Relaxed structures: HfZr3N4

The amount of C in HfZr3N4 was varied, by putting it in place of one N atom (next to 1 Hf and 5 Zr) in cells of 32, 16 and 8 atoms. In each cell the atoms and the lattice relaxed.

HfZr3N4 (C2/m), relaxed in r2SCAN (VASP):
{"group": "C2/m", "cell": {"a": 10.721, "b": 3.227, "c": 5.601, "beta": 100.0}, "sites": [["Hf", "2d", 0, 0.5, 0.5], ["N", "4i", 0.1213, 0, 0.3813], ["N", "4i", 0.1221, 0.5, 0.8662], ["Zr", "2a", 0, 0, 0], ["Zr", "4i", 0.2484, 0.5, 0.2461]]}

HfZr3N4 (C2/m), relaxed in PBEsol (VASP):
{"group": "C2/m", "cell": {"a": 10.649, "b": 3.207, "c": 5.56, "beta": 99.99}, "sites": [["Hf", "2d", 0, 0.5, 0.5], ["N", "4i", 0.1218, 0, 0.3798], ["N", "4i", 0.123, 0.5, 0.8683], ["Zr", "2a", 0, 0, 0], ["Zr", "4i", 0.2487, 0.5, 0.2476]]}

C substituting for N (next to 1 Hf and 5 Zr) in HfZr3N4 (C2/m), 6.25% C, relaxed in r2SCAN (VASP):
32
Lattice="-5.3682 -4.8505 -0.0016 -4.3912 1.614 -5.5288 0.9753 -6.4682 -5.532" pbc="T T T"
N -4.849 -6.455 -10.324
Zr -6.336 -8.089 -9.683
N -7.867 -6.469 -8.952
N -2.495 -4.854 -8.954
Hf -3.906 -6.479 -8.295
Hf -3.911 -3.236 -8.291
N -5.322 -8.083 -7.614
N -5.318 -4.854 -7.647
Zr -6.818 -6.455 -6.903
Zr -1.449 -4.859 -6.891
Zr -6.812 -3.225 -6.891
N -2.943 -6.474 -6.281
N -8.32 -4.852 -6.271
N -2.937 -3.23 -6.279
Zr -4.385 -8.081 -5.532
Zr -4.401 -4.842 -5.528
Zr -4.409 -1.638 -5.518
N -5.842 -6.484 -4.797
N -0.458 -4.848 -4.792
C -5.85 -3.237 -4.813
Zr -1.966 -6.469 -4.176
Zr -7.312 -4.838 -4.168
Zr -1.974 -3.248 -4.171
N -3.461 -4.862 -3.426
N -3.454 -1.614 -3.416
Hf -4.883 -6.456 -2.77
Hf -4.895 -3.239 -2.79
N -6.308 -4.866 -2.091
N -0.919 -3.225 -2.117
Zr -2.429 -1.637 -1.358
N -3.93 -3.233 -0.728
Zr -5.362 -4.844 -0.004

C substituting for N (next to 1 Hf and 5 Zr) in HfZr3N4 (C2/m), 6.25% C, relaxed in PBEsol (VASP):
32
Lattice="-5.3307 -4.8213 -0.0016 -4.3607 1.6044 -5.4868 0.9692 -6.4302 -5.4906" pbc="T T T"
N -4.824 -6.422 -10.256
Zr -6.296 -8.04 -9.606
N -7.804 -6.428 -8.892
N -2.468 -4.826 -8.892
Hf -3.878 -6.439 -8.233
Hf -3.881 -3.216 -8.23
N -5.29 -8.036 -7.555
N -5.288 -4.824 -7.581
Zr -6.773 -6.421 -6.856
Zr -1.441 -4.827 -6.849
Zr -6.768 -3.21 -6.849
N -2.915 -6.437 -6.22
N -8.253 -4.82 -6.214
N -2.915 -3.213 -6.217
Zr -4.357 -11.245 -5.492
Zr -4.358 -8.035 -5.489
Zr -4.368 -4.818 -5.489
Zr -4.371 -1.621 -5.48
N -5.805 -6.44 -4.77
N -0.465 -4.821 -4.768
C -5.811 -3.216 -4.784
Zr -1.949 -6.431 -4.134
Zr -7.266 -4.815 -4.129
Zr -1.954 -3.224 -4.131
N -3.431 -4.829 -3.411
N -3.427 -1.608 -3.398
Hf -4.857 -3.22 -2.759
Hf -4.848 -6.419 -2.748
N -6.268 -4.833 -2.072
N -0.921 -3.208 -2.09
Zr -2.413 -1.621 -1.357
N -3.893 -3.213 -0.714

C substituting for N (next to 1 Hf and 5 Zr) in HfZr3N4 (C2/m), 12.5% C, relaxed in r2SCAN (VASP):
16
Lattice="-5.376 1.6199 0.0019 -0.0003 6.4789 0.0008 0.9794 -3.2402 -5.5384" pbc="T T T"
Zr 0.975 -3.225 -5.53
Zr 0.964 -0.014 -5.533
C -0.479 -1.621 -4.821
N -0.472 1.62 -4.803
Zr -1.954 -0.017 -4.171
Zr -1.945 3.253 -4.166
N -3.476 1.63 -3.428
N -3.465 4.848 -3.416
Hf 0.478 -1.62 -2.788
Hf 0.479 1.621 -2.769
N -0.932 0.003 -2.099
N -0.932 3.236 -2.1
Zr -2.428 1.62 -1.359
Zr -2.425 4.857 -1.37
N -3.921 3.248 -0.746
N -3.912 6.471 -0.73

C substituting for N (next to 1 Hf and 5 Zr) in HfZr3N4 (C2/m), 12.5% C, relaxed in PBEsol (VASP):
16
Lattice="-5.3397 1.6097 0.0017 -0.0004 6.4373 0.0017 0.9724 -3.2201 -5.4982" pbc="T T T"
Zr 0.971 -3.211 -5.492
Zr 0.963 -0.009 -5.494
C -0.479 -1.611 -4.792
N -0.472 1.608 -4.776
Zr -1.944 -0.01 -4.134
Zr -1.937 3.225 -4.13
N -3.448 1.616 -3.409
N -3.434 4.819 -3.399
Hf 0.477 -1.61 -2.76
Hf 0.477 1.61 -2.749
N -0.932 0.002 -2.08
N -0.933 3.216 -2.079
Zr -2.414 1.609 -1.359
Zr -2.41 4.826 -1.363
N -3.892 3.224 -0.728
N -3.881 6.432 -0.717

C substituting for N (next to 1 Hf and 5 Zr) in HfZr3N4 (C2/m), 25% C, relaxed in r2SCAN (VASP):
8
Lattice="0 3.2482 0 -0.9807 0 5.5568 5.3997 -1.6241 0.001" pbc="T T T"
Zr 5.385 1.624 0.009
C 3.933 0 0.718
Zr 2.469 1.624 1.379
N 0.926 0 2.125
Hf 4.892 0 2.761
N 3.48 1.624 3.457
Zr 1.982 0 4.19
N 0.499 1.624 4.815

C substituting for N (next to 1 Hf and 5 Zr) in HfZr3N4 (C2/m), 25% C, relaxed in PBEsol (VASP):
8
Lattice="0 3.2275 0 -0.9733 0 5.5159 5.361 -1.6137 0.0014" pbc="T T T"
Zr 5.354 1.614 0.007
C 3.903 0 0.708
Zr 2.443 1.614 1.373
N 0.926 0 2.101
Hf 4.859 0 2.748
N 3.45 1.614 3.435
Zr 1.967 0 4.151
N 0.497 1.614 4.789
